Relaxed structures: TaPd

The crystal structure of TaPd was changed from P4/nmm to CuPt type or CsCl type. The composition was held, and the atoms and the lattice relaxed within each structure's symmetry.

TaPd (P4/nmm), relaxed in r2SCAN (our DFT code):
{"group": "P4/nmm", "origin": 2, "cell": {"a": 3.288, "c": 6.065}, "sites": [["Pd", "2c", 0.25, 0.25, 0.3693], ["Ta", "2c", 0.25, 0.25, 0.8555]]}

TaPd (P4/nmm), relaxed in LDA+SOC (our DFT code):
{"group": "P4/nmm", "origin": 2, "cell": {"a": 3.255, "c": 5.939}, "sites": [["Pd", "2c", 0.25, 0.25, 0.3703], ["Ta", "2c", 0.25, 0.25, 0.8552]]}

TaPd (P4/nmm), relaxed in vdW-DF3-opt1 (Quantum ESPRESSO):
{"group": "P4/nmm", "origin": 2, "cell": {"a": 3.29, "c": 6.015}, "sites": [["Pd", "2c", 0.25, 0.25, 0.3697], ["Ta", "2c", 0.25, 0.25, 0.8562]]}

TaPd (P4/nmm), relaxed in SCAN (VASP):
{"group": "P4/nmm", "origin": 2, "cell": {"a": 3.273, "c": 6.025}, "sites": [["Pd", "2c", 0.25, 0.25, 0.3668], ["Ta", "2c", 0.25, 0.25, 0.8562]]}

TaPd (P4/nmm), relaxed in HSE06 (our DFT code):
{"group": "P4/nmm", "origin": 2, "cell": {"a": 3.277, "c": 6.09}, "sites": [["Pd", "2c", 0.25, 0.25, 0.3691], ["Ta", "2c", 0.25, 0.25, 0.854]]}

TaPd (P4/nmm), relaxed in HISS (our DFT code):
{"group": "P4/nmm", "origin": 2, "cell": {"a": 3.264, "c": 6.101}, "sites": [["Pd", "2c", 0.25, 0.25, 0.3691], ["Ta", "2c", 0.25, 0.25, 0.854]]}

TaPd (R-3m), relaxed in r2SCAN (our DFT code):
{"group": "R-3m", "cell": {"a": 2.849, "c": 13.934}, "sites": [["Pd", "3b", 0, 0, 0.5], ["Ta", "3a", 0, 0, 0]]}

TaPd (R-3m), relaxed in PBEsol (VASP):
{"group": "R-3m", "cell": {"a": 2.831, "c": 13.845}, "sites": [["Pd", "3b", 0, 0, 0.5], ["Ta", "3a", 0, 0, 0]]}

TaPd (R-3m), relaxed in LDA+SOC (our DFT code):
{"group": "R-3m", "cell": {"a": 2.806, "c": 13.729}, "sites": [["Pd", "3b", 0, 0, 0.5], ["Ta", "3a", 0, 0, 0]]}

TaPd (R-3m), relaxed in vdW-DF3-opt1 (Quantum ESPRESSO):
{"group": "R-3m", "cell": {"a": 2.84, "c": 13.89}, "sites": [["Pd", "3b", 0, 0, 0.5], ["Ta", "3a", 0, 0, 0]]}

TaPd (R-3m), relaxed in SCAN (VASP):
{"group": "R-3m", "cell": {"a": 2.826, "c": 13.887}, "sites": [["Pd", "3b", 0, 0, 0.5], ["Ta", "3a", 0, 0, 0]]}

TaPd (R-3m), relaxed in HSE06 (our DFT code):
{"group": "R-3m", "cell": {"a": 2.863, "c": 13.812}, "sites": [["Pd", "3b", 0, 0, 0.5], ["Ta", "3a", 0, 0, 0]]}

TaPd (R-3m), relaxed in HISS (our DFT code):
{"group": "R-3m", "cell": {"a": 2.864, "c": 13.756}, "sites": [["Pd", "3b", 0, 0, 0.5], ["Ta", "3a", 0, 0, 0]]}

TaPd (Pm-3m), unstable to distortion according to a learned potential, relaxed in PBEsol (VASP):
{"group": "Pm-3m", "cell": {"a": 3.193}, "sites": [["Pd", "1b", 0.5, 0.5, 0.5], ["Ta", "1a", 0, 0, 0]]}

TaPd (Pm-3m), unstable to distortion according to a learned potential, relaxed in LDA+SOC (our DFT code):
{"group": "Pm-3m", "cell": {"a": 3.168}, "sites": [["Pd", "1b", 0.5, 0.5, 0.5], ["Ta", "1a", 0, 0, 0]]}

TaPd (Pm-3m), unstable to distortion according to a learned potential, relaxed in vdW-DF3-opt1 (Quantum ESPRESSO):
{"group": "Pm-3m", "cell": {"a": 3.204}, "sites": [["Pd", "1b", 0.5, 0.5, 0.5], ["Ta", "1a", 0, 0, 0]]}

TaPd (Pm-3m), unstable to distortion according to a learned potential, relaxed in SCAN (VASP):
{"group": "Pm-3m", "cell": {"a": 3.193}, "sites": [["Pd", "1b", 0.5, 0.5, 0.5], ["Ta", "1a", 0, 0, 0]]}

TaPd (Pm-3m), unstable to distortion according to a learned potential, relaxed in HSE06 (our DFT code):
{"group": "Pm-3m", "cell": {"a": 3.21}, "sites": [["Pd", "1b", 0.5, 0.5, 0.5], ["Ta", "1a", 0, 0, 0]]}

TaPd (Pm-3m), unstable to distortion according to a learned potential, relaxed in HISS (our DFT code):
{"group": "Pm-3m", "cell": {"a": 3.206}, "sites": [["Pd", "1b", 0.5, 0.5, 0.5], ["Ta", "1a", 0, 0, 0]]}

TaPd (Pm-3m), unstable to distortion according to a learned potential, relaxed in LDA (SIESTA):
{"group": "Pm-3m", "cell": {"a": 3.165}, "sites": [["Pd", "1b", 0.5, 0.5, 0.5], ["Ta", "1a", 0, 0, 0]]}
